Computed properties of K2PdZnCdCl8 (Cm)

This crystal was derived from Tl2PdHg2Cl8 (C2/m) by replacing Tl by K, then replacing Hg by Zn, then replacing 50% of the Zn by Cd in an ordered pattern.

Our DFT code relaxed the cell in PBEsol, with our DFT code's soft PAW datasets, plane waves to 420 eV, Gaussian smearing of 0.02 eV. That geometry also served for the hybrid HSE06 (our DFT code) and r2SCAN (Quantum ESPRESSO).

Computing times, on virtual CPUs of a shared AMD EPYC server
Method | k-points | One run
PBEsol (our DFT code) | 5×5×3 | 84 s on 1 CPU
r2SCAN (Quantum ESPRESSO) | 5×5×3 | not given
TASK (GPAW) | 5×5×3 | not given
B1WC (VASP) | 3×3×2 | not given
HSE06 (our DFT code) | 3×3×2 | 2.1 min on 1 CPU
One run is the wall time to compute the 13-atom cell from scratch, at fixed geometry with those k-points, plus any analysis of its bands, orbitals and charges, which differs between methods.

A machine-learned potential finds that this structure, once disturbed, distorts and gains at least 24 meV per atom.

Band gap (eV): PBEsol gives 1.56, HSE06 gives 3.18, r2SCAN gives 1.78
Formation energy (eV/atom): PBEsol gives −1.255
Volume per atom (Å³): PBEsol gives 25.14
Mean electronic permittivity: PBEsol gives 3.44

In PBEsol the gap is direct; the valence edge is mainly Pd d and Cl p; the conduction edge is mainly Cl p and Pd d. The machine-learned potential MACE-MPA-0 has no result, as it relaxes the crystal to another structure.

At 0 K, PBEsol finds it unstable, with imaginary vibration at the zone centre (down to 47i cm⁻¹).

The crystal is monoclinic (Cm). Its primitive cell in POSCAR format:
K2PdZnCdCl8
1.0
5.5783 -3.2894 0.0911
5.5783 3.2894 0.0911
-3.0244 0 8.8567
Cl Pd Cd Zn K
8 1 1 1 2
Direct
0.0716 0.0716 0.6687
0.9062 0.9062 0.2905
0.3517 0.3517 0.5078
0.6738 0.6738 0.5027
0.8904 0.3715 0.1386
0.1089 0.6283 0.8494
0.6283 0.1089 0.8494
0.3715 0.8904 0.1386
0.9993 0.9993 0.9984
0.129 0.129 0.3993
0.8689 0.8689 0.6487
0.4009 0.4009 0.1981
0.5994 0.5994 0.8099